Crystal record: Co3NP (Cmcm)

Co3NP was modelled from Cr3NP (Cmcm) by replacing Cr by Co.

Method
Structure relaxed by PBEsol in a DFT program. Relaxed separately: the hybrid HSE06, the machine-learned potential MACE-MPA-0 and r2SCAN.

Computing times, on virtual CPUs of a shared AMD EPYC server
Method | k-points | One run
PBEsol | 11×11×4 | 53 s on 1 CPU
r2SCAN | 11×11×4 | 38 s on 1 CPU
HSE06 | 10×10×4 | 54 s on 6 CPUs
MACE-MPA-0 | n/a | under 1 s on 1 CPU
PBEsol+DMFT (w2dynamics) | 12×12×6 | not given
One run is the wall time to compute the 10-atom cell from scratch, at fixed geometry with those k-points, plus any analysis of its bands, orbitals and charges, which differs between methods. DMFT's k-points and times are for primitive cells, which can have fewer atoms, and one run covers its bands and all the iterations of its loop.

The properties listed below are for a state with no moment on Co. The formation energy's elemental references include orthorhombic P. HSE06 tends to make a metal's bands too wide and its moments too large, so a GGA is often nearer to measurement. The density of states is a broadened average over interpolated bands, and can be 20% or more from the value at the Fermi level itself.

Structure
The crystal is orthorhombic (Cmcm). Its primitive cell in POSCAR format:
Co3NP
1.0
1.4009 -4.9166 0
1.4009 4.9166 0
0 0 6.7734
N P Co
2 2 6
Direct
0 0 0
0 0 0.5
0.2548 0.7452 0.25
0.7452 0.2548 0.75
0.9416 0.0584 0.25
0.0584 0.9416 0.75
0.6401 0.3599 0.0453
0.3599 0.6401 0.9547
0.3599 0.6401 0.5453
0.6401 0.3599 0.4547

Stability
At 0 K, PBEsol finds no imaginary vibration at the zone centre, though MACE-MPA-0 finds it unstable, with imaginary vibration in a supercell of 80 atoms (down to 118i cm⁻¹).

Properties
Property | PBEsol | HSE06 | MACE-MPA-0 | r2SCAN
Formation energy (eV/atom) | −0.330 | 0.096 | −0.134 | −0.124
Volume per atom (Å³) | 9.33 | 9.28 | 9.51 | 9.46
Bulk modulus (GPa) | 279 | n/a | 122 | 266
Density of states at E_F (states/eV per atom) | 0.31 | 0.20 | n/a | 0.30
Shear modulus (GPa) | 106 | n/a | 41 | 110
Debye temperature from elasticity (K) | 581 | n/a | 364 | 593
Highest phonon at Γ (cm⁻¹) | 851 | n/a | 442 | 850

It has no band gap in PBEsol, and the states at the Fermi level are mainly Co d. It has none in HSE06 either. The hybrid HISS in a DFT program has no result, as it relaxes the parent to another structure. Dynamical mean-field theory (PBEsol+DMFT in w2dynamics; U = 8.1 eV and J = 0.88 eV on Co d; a static U of 6 eV on N p and 2 eV on P p) describes the paramagnet at 600 K. Such results depend on U and J, and some true Mott insulators stay metals. The paramagnet is a Fermi liquid. It has a mass enhancement of 1.3 and no large unscreened d moment.